Relaxed structures: Sr2PtH4

Biaxial strain was applied to Sr2PtH4 in the (001) plane. Positive strain is tensile. Indices refer to the conventional cell of the ordered crystal (I4/mmm). The atoms and the rest of the lattice relaxed, so that the only stress is the imposed one.

Sr2PtH4 (I4/mmm), relaxed in LDA+SOC (our DFT code):
{"group": "I4/mmm", "cell": {"a": 3.724, "c": 13.604}, "sites": [["H", "4d", 0, 0.5, 0.25], ["H", "4e", 0, 0, 0.1215], ["Pt", "2a", 0, 0, 0], ["Sr", "4e", 0, 0, 0.3578]]}

Sr2PtH4 (I4/mmm), relaxed in vdW-DF3-opt1 (Quantum ESPRESSO):
{"group": "I4/mmm", "cell": {"a": 3.78, "c": 13.812}, "sites": [["H", "4d", 0, 0.5, 0.25], ["H", "4e", 0, 0, 0.1204], ["Pt", "2a", 0, 0, 0], ["Sr", "4e", 0, 0, 0.3567]]}

Sr2PtH4 (I4/mmm), relaxed in N12-SX (VASP):
{"group": "I4/mmm", "cell": {"a": 3.849, "c": 14.008}, "sites": [["H", "4d", 0, 0.5, 0.25], ["H", "4e", 0, 0, 0.1187], ["Pt", "2a", 0, 0, 0], ["Sr", "4e", 0, 0, 0.3553]]}

Sr2PtH4 (I4/mmm), relaxed in optB88-vdW (CP2K):
{"group": "I4/mmm", "cell": {"a": 3.851, "c": 13.967}, "sites": [["H", "4d", 0, 0.5, 0.25], ["H", "4e", 0, 0, 0.1196], ["Pt", "2a", 0, 0, 0], ["Sr", "4e", 0, 0, 0.3559]]}

Sr2PtH4 (I4/mmm), -2% biaxial strain in the (001) plane, relaxed in HSE06 (our DFT code):
{"group": "I4/mmm", "cell": {"a": 3.76, "c": 14.202}, "sites": [["H", "4d", 0, 0.5, 0.25], ["H", "4e", 0, 0, 0.1163], ["Pt", "2a", 0, 0, 0], ["Sr", "4e", 0, 0, 0.3556]]}

Sr2PtH4 (I4/mmm), -2% biaxial strain in the (001) plane, relaxed in PBEsol (VASP):
{"group": "I4/mmm", "cell": {"a": 3.704, "c": 13.97}, "sites": [["H", "4d", 0, 0.5, 0.25], ["H", "4e", 0, 0, 0.1188], ["Pt", "2a", 0, 0, 0], ["Sr", "4e", 0, 0, 0.3574]]}

Sr2PtH4 (I4/mmm), -2% biaxial strain in the (001) plane, relaxed in r2SCAN (our DFT code):
{"group": "I4/mmm", "cell": {"a": 3.752, "c": 14.166}, "sites": [["H", "4d", 0, 0.5, 0.25], ["H", "4e", 0, 0, 0.1164], ["Pt", "2a", 0, 0, 0], ["Sr", "4e", 0, 0, 0.3564]]}

Sr2PtH4 (I4/mmm), -2% biaxial strain in the (001) plane, relaxed in LDA+SOC (our DFT code):
{"group": "I4/mmm", "cell": {"a": 3.65, "c": 13.79}, "sites": [["H", "4d", 0, 0.5, 0.25], ["H", "4e", 0, 0, 0.1198], ["Pt", "2a", 0, 0, 0], ["Sr", "4e", 0, 0, 0.3581]]}

Sr2PtH4 (I4/mmm), -2% biaxial strain in the (001) plane, relaxed in vdW-DF3-opt1 (Quantum ESPRESSO):
{"group": "I4/mmm", "cell": {"a": 3.705, "c": 13.988}, "sites": [["H", "4d", 0, 0.5, 0.25], ["H", "4e", 0, 0, 0.1188], ["Pt", "2a", 0, 0, 0], ["Sr", "4e", 0, 0, 0.357]]}

Sr2PtH4 (I4/mmm), -2% biaxial strain in the (001) plane, relaxed in r2SCAN+D3(BJ) (our DFT code):
{"group": "I4/mmm", "cell": {"a": 3.723, "c": 14.064}, "sites": [["H", "4d", 0, 0.5, 0.25], ["H", "4e", 0, 0, 0.1171], ["Pt", "2a", 0, 0, 0], ["Sr", "4e", 0, 0, 0.3566]]}

Sr2PtH4 (I4/mmm), -2% biaxial strain in the (001) plane, relaxed in optB88-vdW (CP2K):
{"group": "I4/mmm", "cell": {"a": 3.774, "c": 14.129}, "sites": [["H", "4d", 0, 0.5, 0.25], ["H", "4e", 0, 0, 0.1182], ["Pt", "2a", 0, 0, 0], ["Sr", "4e", 0, 0, 0.3563]]}

Sr2PtH4 (I4/mmm), -1% biaxial strain in the (001) plane, relaxed in HSE06 (our DFT code):
{"group": "I4/mmm", "cell": {"a": 3.798, "c": 14.124}, "sites": [["H", "4d", 0, 0.5, 0.25], ["H", "4e", 0, 0, 0.1169], ["Pt", "2a", 0, 0, 0], ["Sr", "4e", 0, 0, 0.3554]]}

Sr2PtH4 (I4/mmm), -1% biaxial strain in the (001) plane, relaxed in PBEsol (VASP):
{"group": "I4/mmm", "cell": {"a": 3.741, "c": 13.883}, "sites": [["H", "4d", 0, 0.5, 0.25], ["H", "4e", 0, 0, 0.1196], ["Pt", "2a", 0, 0, 0], ["Sr", "4e", 0, 0, 0.3572]]}

Sr2PtH4 (I4/mmm), -1% biaxial strain in the (001) plane, relaxed in r2SCAN (our DFT code):
{"group": "I4/mmm", "cell": {"a": 3.791, "c": 14.085}, "sites": [["H", "4d", 0, 0.5, 0.25], ["H", "4e", 0, 0, 0.117], ["Pt", "2a", 0, 0, 0], ["Sr", "4e", 0, 0, 0.3562]]}

Sr2PtH4 (I4/mmm), -1% biaxial strain in the (001) plane, relaxed in LDA+SOC (our DFT code):
{"group": "I4/mmm", "cell": {"a": 3.687, "c": 13.696}, "sites": [["H", "4d", 0, 0.5, 0.25], ["H", "4e", 0, 0, 0.1206], ["Pt", "2a", 0, 0, 0], ["Sr", "4e", 0, 0, 0.358]]}

Sr2PtH4 (I4/mmm), -1% biaxial strain in the (001) plane, relaxed in vdW-DF3-opt1 (Quantum ESPRESSO):
{"group": "I4/mmm", "cell": {"a": 3.743, "c": 13.899}, "sites": [["H", "4d", 0, 0.5, 0.25], ["H", "4e", 0, 0, 0.1196], ["Pt", "2a", 0, 0, 0], ["Sr", "4e", 0, 0, 0.3569]]}

Sr2PtH4 (I4/mmm), -1% biaxial strain in the (001) plane, relaxed in r2SCAN+D3(BJ) (our DFT code):
{"group": "I4/mmm", "cell": {"a": 3.761, "c": 13.98}, "sites": [["H", "4d", 0, 0.5, 0.25], ["H", "4e", 0, 0, 0.1179], ["Pt", "2a", 0, 0, 0], ["Sr", "4e", 0, 0, 0.3564]]}

Sr2PtH4 (I4/mmm), -1% biaxial strain in the (001) plane, relaxed in optB88-vdW (CP2K):
{"group": "I4/mmm", "cell": {"a": 3.812, "c": 14.047}, "sites": [["H", "4d", 0, 0.5, 0.25], ["H", "4e", 0, 0, 0.1189], ["Pt", "2a", 0, 0, 0], ["Sr", "4e", 0, 0, 0.3561]]}

Sr2PtH4 (I4/mmm), +1% biaxial strain in the (001) plane, relaxed in HSE06 (our DFT code):
{"group": "I4/mmm", "cell": {"a": 3.875, "c": 13.974}, "sites": [["H", "4d", 0, 0.5, 0.25], ["H", "4e", 0, 0, 0.1182], ["Pt", "2a", 0, 0, 0], ["Sr", "4e", 0, 0, 0.3548]]}

Sr2PtH4 (I4/mmm), +1% biaxial strain in the (001) plane, relaxed in PBEsol (VASP):
{"group": "I4/mmm", "cell": {"a": 3.817, "c": 13.718}, "sites": [["H", "4d", 0, 0.5, 0.25], ["H", "4e", 0, 0, 0.121], ["Pt", "2a", 0, 0, 0], ["Sr", "4e", 0, 0, 0.3567]]}

Sr2PtH4 (I4/mmm), +1% biaxial strain in the (001) plane, relaxed in r2SCAN (our DFT code):
{"group": "I4/mmm", "cell": {"a": 3.867, "c": 13.928}, "sites": [["H", "4d", 0, 0.5, 0.25], ["H", "4e", 0, 0, 0.1184], ["Pt", "2a", 0, 0, 0], ["Sr", "4e", 0, 0, 0.3557]]}

Sr2PtH4 (I4/mmm), +1% biaxial strain in the (001) plane, relaxed in LDA+SOC (our DFT code):
{"group": "I4/mmm", "cell": {"a": 3.761, "c": 13.516}, "sites": [["H", "4d", 0, 0.5, 0.25], ["H", "4e", 0, 0, 0.1223], ["Pt", "2a", 0, 0, 0], ["Sr", "4e", 0, 0, 0.3576]]}

Sr2PtH4 (I4/mmm), +1% biaxial strain in the (001) plane, relaxed in vdW-DF3-opt1 (Quantum ESPRESSO):
{"group": "I4/mmm", "cell": {"a": 3.818, "c": 13.728}, "sites": [["H", "4d", 0, 0.5, 0.25], ["H", "4e", 0, 0, 0.1211], ["Pt", "2a", 0, 0, 0], ["Sr", "4e", 0, 0, 0.3564]]}

Sr2PtH4 (I4/mmm), +1% biaxial strain in the (001) plane, relaxed in r2SCAN+D3(BJ) (our DFT code):
{"group": "I4/mmm", "cell": {"a": 3.837, "c": 13.818}, "sites": [["H", "4d", 0, 0.5, 0.25], ["H", "4e", 0, 0, 0.1193], ["Pt", "2a", 0, 0, 0], ["Sr", "4e", 0, 0, 0.3559]]}

Sr2PtH4 (I4/mmm), +1% biaxial strain in the (001) plane, relaxed in optB88-vdW (CP2K):
{"group": "I4/mmm", "cell": {"a": 3.889, "c": 13.89}, "sites": [["H", "4d", 0, 0.5, 0.25], ["H", "4e", 0, 0, 0.1203], ["Pt", "2a", 0, 0, 0], ["Sr", "4e", 0, 0, 0.3556]]}

Sr2PtH4 (I4/mmm), +2% biaxial strain in the (001) plane, relaxed in HSE06 (our DFT code):
{"group": "I4/mmm", "cell": {"a": 3.913, "c": 13.902}, "sites": [["H", "4d", 0, 0.5, 0.25], ["H", "4e", 0, 0, 0.1188], ["Pt", "2a", 0, 0, 0], ["Sr", "4e", 0, 0, 0.3545]]}

Sr2PtH4 (I4/mmm), +2% biaxial strain in the (001) plane, relaxed in PBEsol (VASP):
{"group": "I4/mmm", "cell": {"a": 3.855, "c": 13.637}, "sites": [["H", "4d", 0, 0.5, 0.25], ["H", "4e", 0, 0, 0.1218], ["Pt", "2a", 0, 0, 0], ["Sr", "4e", 0, 0, 0.3564]]}

Sr2PtH4 (I4/mmm), +2% biaxial strain in the (001) plane, relaxed in r2SCAN (our DFT code):
{"group": "I4/mmm", "cell": {"a": 3.906, "c": 13.852}, "sites": [["H", "4d", 0, 0.5, 0.25], ["H", "4e", 0, 0, 0.119], ["Pt", "2a", 0, 0, 0], ["Sr", "4e", 0, 0, 0.3553]]}

Sr2PtH4 (I4/mmm), +2% biaxial strain in the (001) plane, relaxed in LDA+SOC (our DFT code):
{"group": "I4/mmm", "cell": {"a": 3.799, "c": 13.43}, "sites": [["H", "4d", 0, 0.5, 0.25], ["H", "4e", 0, 0, 0.123], ["Pt", "2a", 0, 0, 0], ["Sr", "4e", 0, 0, 0.3573]]}

Sr2PtH4 (I4/mmm), +2% biaxial strain in the (001) plane, relaxed in vdW-DF3-opt1 (Quantum ESPRESSO):
{"group": "I4/mmm", "cell": {"a": 3.856, "c": 13.645}, "sites": [["H", "4d", 0, 0.5, 0.25], ["H", "4e", 0, 0, 0.1218], ["Pt", "2a", 0, 0, 0], ["Sr", "4e", 0, 0, 0.3561]]}

Sr2PtH4 (I4/mmm), +2% biaxial strain in the (001) plane, relaxed in r2SCAN+D3(BJ) (our DFT code):
{"group": "I4/mmm", "cell": {"a": 3.875, "c": 13.739}, "sites": [["H", "4d", 0, 0.5, 0.25], ["H", "4e", 0, 0, 0.12], ["Pt", "2a", 0, 0, 0], ["Sr", "4e", 0, 0, 0.3556]]}

Sr2PtH4 (I4/mmm), +2% biaxial strain in the (001) plane, relaxed in N12-SX (VASP):
{"group": "I4/mmm", "cell": {"a": 3.926, "c": 13.859}, "sites": [["H", "4d", 0, 0.5, 0.25], ["H", "4e", 0, 0, 0.1199], ["Pt", "2a", 0, 0, 0], ["Sr", "4e", 0, 0, 0.3545]]}

Sr2PtH4 (I4/mmm), +2% biaxial strain in the (001) plane, relaxed in optB88-vdW (CP2K):
{"group": "I4/mmm", "cell": {"a": 3.928, "c": 13.812}, "sites": [["H", "4d", 0, 0.5, 0.25], ["H", "4e", 0, 0, 0.121], ["Pt", "2a", 0, 0, 0], ["Sr", "4e", 0, 0, 0.3553]]}

Sr2PtH4 (I4/mmm), +2% biaxial strain in the (001) plane, other dimensions held, relaxed in HSE06 (our DFT code):
{"group": "I4/mmm", "cell": {"a": 3.913, "c": 14.049}, "sites": [["H", "4d", 0, 0.5, 0.25], ["H", "4e", 0, 0, 0.1176], ["Pt", "2a", 0, 0, 0], ["Sr", "4e", 0, 0, 0.3544]]}

Sr2PtH4 (I4/mmm), +2% biaxial strain in the (001) plane, other dimensions held, relaxed in PBEsol (VASP):
{"group": "I4/mmm", "cell": {"a": 3.855, "c": 13.799}, "sites": [["H", "4d", 0, 0.5, 0.25], ["H", "4e", 0, 0, 0.1204], ["Pt", "2a", 0, 0, 0], ["Sr", "4e", 0, 0, 0.3564]]}

Sr2PtH4 (I4/mmm), +2% biaxial strain in the (001) plane, other dimensions held, relaxed in r2SCAN (our DFT code):
{"group": "I4/mmm", "cell": {"a": 3.906, "c": 14.006}, "sites": [["H", "4d", 0, 0.5, 0.25], ["H", "4e", 0, 0, 0.1178], ["Pt", "2a", 0, 0, 0], ["Sr", "4e", 0, 0, 0.3553]]}

Sr2PtH4 (I4/mmm), +2% biaxial strain in the (001) plane, other dimensions held, relaxed in LDA+SOC (our DFT code):
{"group": "I4/mmm", "cell": {"a": 3.799, "c": 13.605}, "sites": [["H", "4d", 0, 0.5, 0.25], ["H", "4e", 0, 0, 0.1215], ["Pt", "2a", 0, 0, 0], ["Sr", "4e", 0, 0, 0.3573]]}

Sr2PtH4 (I4/mmm), +2% biaxial strain in the (001) plane, other dimensions held, relaxed in vdW-DF3-opt1 (Quantum ESPRESSO):
{"group": "I4/mmm", "cell": {"a": 3.856, "c": 13.813}, "sites": [["H", "4d", 0, 0.5, 0.25], ["H", "4e", 0, 0, 0.1204], ["Pt", "2a", 0, 0, 0], ["Sr", "4e", 0, 0, 0.356]]}

Sr2PtH4 (I4/mmm), +2% biaxial strain in the (001) plane, other dimensions held, relaxed in r2SCAN+D3(BJ) (our DFT code):
{"group": "I4/mmm", "cell": {"a": 3.875, "c": 13.898}, "sites": [["H", "4d", 0, 0.5, 0.25], ["H", "4e", 0, 0, 0.1186], ["Pt", "2a", 0, 0, 0], ["Sr", "4e", 0, 0, 0.3556]]}

Sr2PtH4 (I4/mmm), +2% biaxial strain in the (001) plane, other dimensions held, relaxed in optB88-vdW (CP2K):
{"group": "I4/mmm", "cell": {"a": 3.928, "c": 13.967}, "sites": [["H", "4d", 0, 0.5, 0.25], ["H", "4e", 0, 0, 0.1197], ["Pt", "2a", 0, 0, 0], ["Sr", "4e", 0, 0, 0.3553]]}
